Relaxed structures: TaWTe4

Biaxial strain was applied to a sheet of TaWTe4 in its plane. Positive strain is tensile. Only the atoms relaxed in the strained cells.

A sheet of TaWTe4, relaxed in PBEsol (ABINIT):
6
Lattice="3.5551 0 0 0 6.1642 0 0 0 16.6277" pbc="T T F"
Te 1.778 5.152 6.403
Te 0 2.047 6.55
W 1.778 0.928 8.314
Ta 0 4.222 8.314
Te 0 2.047 10.078
Te 1.778 5.152 10.225

A sheet of TaWTe4, -2% biaxial strain in its plane, relaxed in PBEsol (ABINIT):
6
Lattice="3.4848 0 0 0 6.0397 0 0 0 16.6277" pbc="T T F"
Te 1.742 5.048 6.368
Te 0 2.006 6.525
W 1.742 0.905 8.314
Ta 0 4.14 8.314
Te 0 2.006 10.102
Te 1.742 5.048 10.259

A sheet of TaWTe4, -1% biaxial strain in its plane, relaxed in PBEsol (ABINIT):
6
Lattice="3.5203 0 0 0 6.1013 0 0 0 16.6277" pbc="T T F"
Te 1.76 5.1 6.385
Te 0 2.026 6.538
W 1.76 0.916 8.314
Ta 0 4.181 8.314
Te 0 2.026 10.09
Te 1.76 5.1 10.243

A sheet of TaWTe4, +1% biaxial strain in its plane, relaxed in PBEsol (ABINIT):
6
Lattice="3.5914 0 0 0 6.2245 0 0 0 16.6277" pbc="T T F"
Te 1.796 5.203 6.424
Te 0 2.066 6.562
W 1.796 0.942 8.314
Ta 0 4.259 8.314
Te 0 2.066 10.066
Te 1.796 5.203 10.204

A sheet of TaWTe4, +2% biaxial strain in its plane, relaxed in PBEsol (ABINIT):
6
Lattice="3.627 0 0 0 6.2862 0 0 0 16.6277" pbc="T T F"
Te 1.813 5.256 6.446
Te 0 2.085 6.572
W 1.813 0.958 8.314
Ta 0 4.293 8.314
Te 0 2.085 10.056
Te 1.813 5.256 10.181
